Relaxed structures: MgCu2SiS4

In MgCu2SiS4, a fraction x of the Mg atoms was replaced by Mn. Every composition used one cell of 16 atoms with 2 of these sites, and the atoms and the lattice relaxed.

MgMnCu4Si2S8 (Pm), spin-polarized, relaxed in PBEsol:
{"group": "Pm", "cell": {"a": 6.115, "b": 7.461, "c": 6.324, "beta": 90.04}, "sites": [["Cu", "2c", 0.0032, 0.2449, 0.179], ["Cu", "2c", 0.4989, 0.2484, 0.8245], ["Mg", "1b", 0.9917, 0.5, 0.6552], ["Mn", "1a", 0.4913, 0, 0.3432], ["S", "1a", 0.3424, 0, 0.6863], ["S", "1a", 0.8787, 0, 0.354], ["S", "1b", 0.3932, 0.5, 0.6472], ["S", "1b", 0.8438, 0.5, 0.2991], ["S", "2c", 0.3703, 0.265, 0.1635], ["S", "2c", 0.868, 0.2293, 0.8415], ["Si", "1a", 0.9901, 0, 0.6759], ["Si", "1b", 0.4937, 0.5, 0.3223]]}

MgMnCu4Si2S8 (Pm), spin-polarized, relaxed in r2SCAN:
{"group": "Pm", "cell": {"a": 6.164, "b": 7.517, "c": 6.393, "beta": 90.01}, "sites": [["Cu", "2c", 0.002, 0.2465, 0.1773], ["Cu", "2c", 0.4997, 0.2501, 0.8243], ["Mg", "1b", 0.991, 0.5, 0.6557], ["Mn", "1a", 0.4916, 0, 0.3434], ["S", "1a", 0.3394, 0, 0.6897], ["S", "1a", 0.8843, 0, 0.358], ["S", "1b", 0.3902, 0.5, 0.6425], ["S", "1b", 0.8403, 0.5, 0.3041], ["S", "2c", 0.3707, 0.2691, 0.1639], ["S", "2c", 0.8698, 0.2287, 0.8382], ["Si", "1a", 0.9913, 0, 0.6768], ["Si", "1b", 0.4933, 0.5, 0.3226]]}

MnCu2SiS4 (Pmn21), spin-polarized, relaxed in HSE06:
{"group": "Pmn2_1", "cell": {"a": 7.553, "b": 6.455, "c": 6.199}, "sites": [["Cu", "4b", 0.248, 0.8231, 0.9996], ["Mn", "2a", 0, 0.6546, 0.5091], ["S", "2a", 0, 0.3094, 0.6631], ["S", "2a", 0, 0.6381, 0.114], ["S", "4b", 0.2289, 0.1653, 0.1269], ["Si", "2a", 0, 0.3233, 0.0079]]}
